Crystal record: NiCoIrSi6 (Imm2)

This crystal was derived from RuCo2Si6 (Immm; itself made from CoSi2 by substitution) by replacing Ru by Ni, then replacing 50% of the Co by Ir in an ordered pattern.

PBEsol: plane-wave DFT (GPAW), gave the structure
MACE-MPA-0: machine-learned potential, relaxed for itself

Computing times, on virtual CPUs of a shared server
Method | k-points | One run
PBEsol (GPAW) | 9×9×9 | 2.8 min on 8 CPUs
r2SCAN+rVV10 (VASP) | 9×9×9 | not given
MACE-MPA-0 | n/a | under 1 s on 1 CPU
One run is the wall time to compute the 9-atom cell from scratch, at fixed geometry with those k-points, plus any analysis of its bands, orbitals and charges, which differs between methods.

The density of states is a broadened average over interpolated bands, and can be 20% or more from the value at the Fermi level itself. The properties listed below are for a state with no moment on Co or Ni.

The crystal is orthorhombic (Imm2). Its primitive cell in extended XYZ format, in Å:
9
Lattice="-3.8333 0 0 0 5.5355 0 1.9167 -2.7677 -5.7681" pbc="T T T"
Si -1.917 4.033 -1.95
Si -1.917 1.502 -1.95
Si 0 1.458 -3.898
Si 0 -1.458 -3.898
Si -1.917 -1.346 -5.69
Si -1.917 1.346 -5.69
Ir 0 0 -1.917
Co -1.917 2.768 -3.874
Ni 0 0 -5.743

At 0 K, MACE-MPA-0 finds no imaginary vibration in a supercell of 72 atoms. Its PBEsol energy of mixing from NiCo2Si6 and NiIr2Si6 in the Immm structure is +6 meV/atom.

Property | Method and value
Formation energy (eV/atom) | PBEsol gives −0.539, MACE-MPA-0 gives −0.460
Volume per atom (Å³) | PBEsol gives 13.60, MACE-MPA-0 gives 13.96
Bulk modulus (GPa) | MACE-MPA-0 gives 171
Density of states within 0.4 eV of E_F (states/eV per atom) | PBEsol gives 0.25

It has no band gap in PBEsol.